Relaxed structures: Zn3Sn5O8

In Zn3Sn5O8, every Sn atom was replaced by Cu or Pb. Each began in the structure of Zn3Sn5O8, and the atoms and the lattice relaxed within its symmetry.

Zn3Pb5O8 (P4mm), held on the lattice of Zn3Sn5O8, relaxed in PBE+D3(BJ):
{"group": "P4mm", "cell": {"a": 3.892, "c": 17.902}, "sites": [["O", "2c", 0, 0.5, 0.0089], ["O", "2c", 0, 0.5, 0.2567], ["O", "2c", 0, 0.5, 0.4864], ["O", "2c", 0, 0.5, 0.7607], ["Pb", "1a", 0, 0, 0.5545], ["Pb", "1a", 0, 0, 0.8284], ["Pb", "1b", 0.5, 0.5, 0.1871], ["Pb", "1b", 0.5, 0.5, 0.4166], ["Pb", "1b", 0.5, 0.5, 0.6912], ["Zn", "1a", 0, 0, 0.2825], ["Zn", "1a", 0, 0, 0.9861], ["Zn", "1b", 0.5, 0.5, 0.0282]]}
